Relaxed structures: Cd5S4Se

Films of Cd5S4Se with (100) faces were cut to different thicknesses. Each has the bulk's composition, and bare surfaces. Indices refer to the conventional cell of the ordered crystal (I-4). On the cubic axes of the simpler crystal in which S and Se aren't told apart, (100) is of the type {310}. The in-plane lattice was held at the bulk's, and all atoms relaxed.

Cd5S4Se (I-4), relaxed in r2SCAN+rVV10:
{"group": "I-4", "cell": {"a": 9.327, "c": 5.9}, "sites": [["Cd", "2a", 0, 0, 0], ["Cd", "8g", 0.1035, 0.2951, 0.4901], ["S", "8g", 0.0996, 0.8024, 0.2503], ["Se", "2d", 0, 0.5, 0.75]]}

The (100) surface of Cd5S4Se (I-4), 4.6 Å film, relaxed in HSE06:
10
Lattice="9.385 0 0 0 5.9376 0 0 0 16.8099" pbc="T T F"
S 3.456 1.916 6.446
S 6.663 4.317 7.387
Cd 2.822 0.089 7.81
Cd 1.522 2.855 7.824
Se 0 0.894 8.405
Cd 4.693 3.017 8.405
Cd 6.563 0.089 9
Cd 7.863 2.855 8.986
S 2.722 4.317 9.423
S 5.929 1.916 10.364

The (100) surface of Cd5S4Se (I-4), 4.6 Å film, relaxed in PBEsol:
10
Lattice="9.2872 0 0 0 5.8757 0 0 0 16.8099" pbc="T T F"
S 3.325 1.941 6.515
S 6.521 4.319 7.258
Cd 2.784 0.074 7.854
Cd 1.502 2.804 8.101
Se 0 0.765 8.405
Cd 4.644 2.993 8.405
Cd 7.785 2.804 8.709
Cd 6.503 0.074 8.956
S 2.766 4.319 9.552
S 5.962 1.941 10.295

The (100) surface of Cd5S4Se (I-4), 4.6 Å film, relaxed in r2SCAN:
10
Lattice="9.3722 0 0 0 5.929 0 0 0 16.8099" pbc="T T F"
S 3.416 1.922 6.469
S 6.621 4.326 7.317
Cd 2.823 0.087 7.849
Cd 1.517 2.852 7.932
Se 0 0.85 8.405
Cd 4.686 3.011 8.405
Cd 7.855 2.852 8.878
Cd 6.549 0.087 8.961
S 2.751 4.326 9.493
S 5.956 1.922 10.341

The (100) surface of Cd5S4Se (I-4), 4.6 Å film, relaxed in r2SCAN+rVV10:
10
Lattice="9.327 0 0 0 5.9003 0 0 0 16.8099" pbc="T T F"
S 3.391 1.916 6.474
S 6.584 4.304 7.291
Cd 2.811 0.087 7.866
Cd 1.504 2.846 7.948
Se 0 0.825 8.405
Cd 4.664 2.997 8.405
Cd 6.516 0.087 8.943
Cd 7.823 2.846 8.862
S 2.743 4.304 9.518
S 5.936 1.916 10.336

The (100) surface of Cd5S4Se (I-4), 9.3 Å film, relaxed in HSE06:
20
Lattice="9.385 0 0 0 5.9376 0 0 0 21.4538" pbc="T T F"
S 3.752 1.736 6.229
S 6.438 4.615 7.345
Cd 8.014 2.896 7.418
Cd 2.698 0.181 7.603
Cd 4.632 2.947 8.15
Se 0.126 1.207 8.391
S 2.824 4.414 9.357
Cd 7.374 5.772 9.393
S 5.607 1.479 10.19
Cd 0.902 2.956 10.272
Cd 3.791 5.925 11.182
S 8.47 4.448 11.263
S 1.869 1.445 12.096
Cd 6.704 2.803 12.061
Se 4.567 4.176 13.063
Cd 0.061 5.916 13.303
Cd 1.995 3.15 13.851
Cd 6.063 5.864 14.035
S 7.639 1.647 14.109
S 0.94 4.704 15.225

The (100) surface of Cd5S4Se (I-4), 9.3 Å film, relaxed in PBEsol:
20
Lattice="9.2872 0 0 0 5.8757 0 0 0 21.4538" pbc="T T F"
S 3.799 1.68 6.277
S 6.323 4.609 7.361
Cd 7.877 2.884 7.532
Cd 2.744 0.176 7.68
Cd 4.587 2.916 8.211
Se 0.141 1.182 8.372
S 2.787 4.347 9.399
Cd 7.299 5.735 9.384
S 5.553 1.48 10.212
Cd 0.859 2.9 10.258
S 8.378 4.418 11.241
Cd 3.785 5.838 11.196
S 1.856 1.409 12.055
Cd 6.632 2.797 12.07
Se 4.502 4.12 13.082
Cd 0.056 5.854 13.242
Cd 1.9 3.114 13.774
Cd 6.054 5.822 13.921
S 7.608 1.671 14.092
S 0.845 4.618 15.177

The (100) surface of Cd5S4Se (I-4), 9.3 Å film, relaxed in r2SCAN:
20
Lattice="9.3722 0 0 0 5.929 0 0 0 21.4538" pbc="T T F"
S 3.777 1.728 6.235
S 6.399 4.632 7.348
Cd 7.961 2.898 7.476
Cd 2.756 0.171 7.628
Cd 4.621 2.942 8.176
Se 0.134 1.198 8.36
S 2.812 4.398 9.378
Cd 7.371 5.779 9.384
S 5.6 1.484 10.199
Cd 0.881 2.932 10.255
Cd 3.805 5.897 11.198
S 8.458 4.448 11.254
S 1.874 1.433 12.076
Cd 6.687 2.815 12.07
Se 4.552 4.163 13.094
Cd 0.065 5.906 13.278
Cd 1.93 3.136 13.826
Cd 6.097 5.862 13.978
S 7.659 1.668 14.106
S 0.909 4.693 15.218

The (100) surface of Cd5S4Se (I-4), 9.3 Å film, relaxed in r2SCAN+rVV10:
20
Lattice="9.327 0 0 0 5.9003 0 0 0 21.4538" pbc="T T F"
S 3.787 1.716 6.247
S 6.353 4.627 7.351
Cd 7.908 2.887 7.494
Cd 2.764 0.166 7.642
Cd 4.597 2.929 8.199
Se 0.139 1.186 8.35
S 2.792 4.372 9.392
Cd 7.336 5.756 9.382
S 5.573 1.482 10.206
Cd 0.865 2.905 10.25
S 8.417 4.432 11.247
Cd 3.798 5.856 11.204
S 1.871 1.422 12.062
Cd 6.655 2.806 12.072
Se 4.524 4.136 13.104
Cd 0.067 5.88 13.255
Cd 1.899 3.116 13.812
Cd 6.083 5.837 13.959
S 7.637 1.677 14.102
S 0.877 4.666 15.207

The (100) surface of Cd5S4Se (I-4), 13.9 Å film, relaxed in HSE06:
30
Lattice="9.385 0 0 0 5.9376 0 0 0 26.0976" pbc="T T F"
S 3.72 1.741 6.186
S 6.456 4.63 7.307
Cd 8.045 2.924 7.443
Cd 2.666 0.197 7.575
Cd 4.633 2.966 8.08
Se 0.129 1.212 8.421
S 2.835 4.42 9.326
Cd 7.335 5.807 9.367
S 5.586 1.532 10.143
Cd 0.96 2.958 10.295
Cd 3.759 0.047 11.13
S 8.441 4.395 11.19
S 1.867 1.447 12.138
Cd 6.587 2.866 12.059
Se 4.693 4.434 13.049
Cd 0 5.891 13.049
S 7.518 1.447 13.96
Cd 2.798 2.866 14.039
S 0.944 4.395 14.908
Cd 5.627 0.047 14.967
Cd 8.425 2.958 15.803
S 3.799 1.532 15.955
Cd 2.05 5.807 16.73
S 6.55 4.42 16.772
Se 9.256 1.212 17.677
Cd 4.752 2.966 18.017
Cd 6.719 0.197 18.522
Cd 1.34 2.924 18.655
S 2.929 4.63 18.791
S 5.665 1.741 19.911

The (100) surface of Cd5S4Se (I-4), 13.9 Å film, relaxed in PBEsol:
30
Lattice="9.2872 0 0 0 5.8757 0 0 0 26.0976" pbc="T T F"
S 3.773 1.683 6.245
S 6.367 4.619 7.348
Cd 7.927 2.905 7.587
Cd 2.707 0.196 7.663
Cd 4.601 2.94 8.145
Se 0.154 1.178 8.445
S 2.807 4.352 9.377
Cd 7.265 5.759 9.399
S 5.531 1.531 10.175
Cd 0.929 2.91 10.312
Cd 3.722 0.053 11.144
S 8.351 4.354 11.206
S 1.844 1.431 12.143
Cd 6.523 2.841 12.08
Se 4.644 4.396 13.049
Cd 0 5.826 13.049
S 7.443 1.431 13.955
Cd 2.764 2.841 14.018
S 0.936 4.354 14.892
Cd 5.566 0.053 14.954
Cd 8.358 2.91 15.786
S 3.756 1.531 15.922
S 6.48 4.352 16.721
Cd 2.023 5.759 16.699
Se 9.134 1.178 17.653
Cd 4.686 2.94 17.952
Cd 6.58 0.196 18.434
Cd 1.361 2.905 18.511
S 2.92 4.619 18.75
S 5.515 1.683 19.852

The (100) surface of Cd5S4Se (I-4), 13.9 Å film, relaxed in r2SCAN:
30
Lattice="9.3722 0 0 0 5.929 0 0 0 26.0976" pbc="T T F"
S 3.738 1.731 6.186
S 6.43 4.645 7.311
Cd 8.002 2.925 7.513
Cd 2.707 0.192 7.597
Cd 4.623 2.967 8.089
Se 0.138 1.198 8.411
S 2.825 4.404 9.341
Cd 7.325 5.807 9.374
S 5.575 1.543 10.143
Cd 0.947 2.937 10.292
Cd 3.754 0.051 11.13
S 8.427 4.387 11.19
S 1.862 1.441 12.141
Cd 6.576 2.863 12.066
Se 4.686 4.434 13.049
Cd 0 5.873 13.049
S 7.511 1.441 13.957
Cd 2.796 2.863 14.032
S 0.945 4.387 14.908
Cd 5.619 0.051 14.968
Cd 8.425 2.937 15.805
S 3.797 1.543 15.954
Cd 2.047 5.807 16.724
S 6.547 4.404 16.756
Se 9.235 1.198 17.686
Cd 4.749 2.967 18.009
Cd 6.665 0.192 18.501
Cd 1.37 2.925 18.585
S 2.942 4.645 18.787
S 5.634 1.731 19.912

The (100) surface of Cd5S4Se (I-4), 13.9 Å film, relaxed in r2SCAN+rVV10:
30
Lattice="9.327 0 0 0 5.9003 0 0 0 26.0976" pbc="T T F"
S 3.736 1.719 6.2
S 6.393 4.64 7.324
Cd 2.706 0.19 7.617
Cd 7.958 2.915 7.551
Cd 4.602 2.957 8.107
Se 0.141 1.18 8.428
S 2.808 4.377 9.36
Cd 7.284 5.779 9.393
S 5.544 1.546 10.152
Cd 0.938 2.914 10.302
Cd 3.736 0.053 11.133
S 8.385 4.363 11.197
S 1.852 1.431 12.146
Cd 6.542 2.848 12.074
Se 4.664 4.419 13.049
Cd 0 5.838 13.049
S 7.475 1.431 13.951
Cd 2.785 2.848 14.023
S 0.942 4.363 14.901
Cd 5.591 0.053 14.964
Cd 8.389 2.914 15.796
S 3.783 1.546 15.945
S 6.519 4.377 16.738
Cd 2.043 5.779 16.704
Se 9.186 1.18 17.67
Cd 4.725 2.957 17.991
Cd 6.621 0.19 18.48
Cd 1.369 2.915 18.547
S 2.934 4.64 18.773
S 5.591 1.719 19.897

The (100) surface of Cd5S4Se (I-4), 18.6 Å film, relaxed in HSE06:
40
Lattice="9.385 0 0 0 5.9376 0 0 0 30.7415" pbc="T T F"
S 3.712 1.755 6.168
S 6.452 4.636 7.278
Cd 8.039 2.929 7.412
Cd 2.674 0.203 7.56
Cd 4.631 2.976 8.062
Se 0.125 1.217 8.388
S 2.841 4.432 9.314
Cd 7.333 5.812 9.338
S 5.586 1.535 10.121
Cd 0.956 2.968 10.257
Cd 3.766 0.054 11.127
S 8.435 4.397 11.159
Cd 6.585 2.864 12.04
S 1.867 1.466 12.104
Se 4.704 4.437 13.045
Cd 0.002 5.907 13.001
S 7.524 1.448 13.941
Cd 2.771 2.904 14.004
S 0.927 4.436 14.875
Cd 5.673 0.03 14.976
Cd 8.405 2.999 15.766
S 3.766 1.467 15.867
Cd 1.922 5.872 16.737
S 6.553 4.417 16.801
Se 9.373 1.469 17.697
Cd 4.691 2.938 17.74
S 2.825 4.435 18.638
Cd 7.493 5.832 18.702
S 5.642 1.428 19.582
Cd 0.926 3.023 19.614
Cd 3.736 5.937 20.485
S 8.491 4.504 20.621
S 1.851 1.464 21.428
Cd 6.745 2.843 21.404
Se 4.567 4.186 22.353
Cd 0.061 0.007 22.679
Cd 2.019 3.172 23.182
Cd 6.038 5.897 23.33
S 7.626 1.668 23.464
S 0.981 4.724 24.573

The (100) surface of Cd5S4Se (I-4), 18.6 Å film, relaxed in PBEsol:
40
Lattice="9.2872 0 0 0 5.8757 0 0 0 30.7415" pbc="T T F"
S 3.806 1.695 6.247
S 6.403 4.623 7.338
Cd 7.963 2.909 7.576
Cd 2.759 0.2 7.671
Cd 4.638 2.948 8.148
Se 0.191 1.182 8.434
S 2.851 4.363 9.388
Cd 7.301 5.766 9.388
S 5.563 1.529 10.173
Cd 0.96 2.922 10.295
Cd 3.76 0.058 11.169
S 8.373 4.353 11.196
S 1.873 1.45 12.132
Cd 6.544 2.841 12.078
Cd 0.024 5.849 13.018
Se 4.674 4.392 13.073
S 7.461 1.428 13.954
Cd 2.749 2.878 14.018
S 0.921 4.391 14.878
Cd 5.62 0.042 14.985
Cd 8.311 2.98 15.757
S 3.723 1.453 15.864
Cd 1.894 5.816 16.724
S 6.469 4.366 16.787
Se 9.257 1.454 17.668
Cd 4.62 2.911 17.724
S 2.77 4.388 18.609
Cd 7.387 5.779 18.663
S 5.558 1.416 19.546
Cd 0.883 2.996 19.573
Cd 3.684 5.86 20.447
S 8.368 4.466 20.569
S 1.793 1.425 21.353
Cd 6.63 2.828 21.354
Se 4.452 4.12 22.308
Cd 0.005 0.01 22.593
Cd 1.884 3.138 23.071
Cd 5.968 5.847 23.166
S 7.528 1.685 23.404
S 0.837 4.632 24.495

The (100) surface of Cd5S4Se (I-4), 18.6 Å film, relaxed in r2SCAN:
40
Lattice="9.3722 0 0 0 5.929 0 0 0 30.7415" pbc="T T F"
S 3.723 1.747 6.173
S 6.423 4.65 7.285
Cd 7.994 2.928 7.486
Cd 2.716 0.198 7.589
Cd 4.619 2.975 8.076
Se 0.132 1.203 8.383
S 2.832 4.417 9.338
Cd 7.322 5.81 9.347
S 5.573 1.544 10.124
Cd 0.942 2.948 10.256
Cd 3.763 0.057 11.138
S 8.419 4.387 11.162
Cd 6.571 2.859 12.048
S 1.864 1.465 12.11
Cd 0.003 5.894 12.997
Se 4.698 4.435 13.055
S 7.515 1.442 13.94
Cd 2.765 2.9 14.009
S 0.924 4.432 14.874
Cd 5.668 0.033 14.983
Cd 8.39 2.997 15.758
S 3.762 1.468 15.868
Cd 1.921 5.865 16.733
S 6.543 4.407 16.802
Se 9.36 1.47 17.687
Cd 4.683 2.929 17.744
S 2.822 4.43 18.631
Cd 7.488 5.824 18.693
S 5.64 1.423 19.579
Cd 0.923 3.021 19.604
Cd 3.744 5.912 20.486
S 8.485 4.508 20.617
S 1.854 1.453 21.404
Cd 6.737 2.846 21.395
Se 4.554 4.167 22.358
Cd 0.067 0.011 22.665
Cd 1.97 3.162 23.153
Cd 6.064 5.893 23.255
S 7.635 1.686 23.457
S 0.963 4.711 24.568

The (100) surface of Cd5S4Se (I-4), 18.6 Å film, relaxed in r2SCAN+rVV10:
40
Lattice="9.327 0 0 0 5.9003 0 0 0 30.7415" pbc="T T F"
S 3.725 1.734 6.199
S 6.387 4.644 7.308
Cd 7.95 2.917 7.532
Cd 2.716 0.196 7.621
Cd 4.598 2.966 8.106
Se 0.137 1.185 8.41
S 2.817 4.392 9.369
Cd 7.281 5.782 9.376
S 5.543 1.545 10.143
Cd 0.934 2.926 10.274
Cd 3.747 0.057 11.156
S 8.375 4.363 11.179
S 1.856 1.459 12.126
Cd 6.536 2.844 12.067
Cd 0.004 5.862 13.002
Se 4.676 4.417 13.068
S 7.481 1.432 13.944
Cd 2.752 2.886 14.016
S 0.919 4.413 14.874
Cd 5.642 0.034 14.991
Cd 8.348 2.984 15.751
S 3.744 1.463 15.867
Cd 1.911 5.836 16.725
S 6.51 4.382 16.797
Se 9.314 1.466 17.673
Cd 4.659 2.912 17.74
S 2.807 4.409 18.616
Cd 7.455 5.794 18.674
S 5.615 1.412 19.562
Cd 0.917 3.008 19.585
Cd 3.729 5.876 20.467
S 8.448 4.496 20.598
S 1.847 1.442 21.373
Cd 6.709 2.832 21.366
Se 4.526 4.135 22.332
Cd 0.065 0.016 22.636
Cd 1.948 3.146 23.12
Cd 6.04 5.867 23.209
S 7.603 1.694 23.433
S 0.939 4.684 24.542
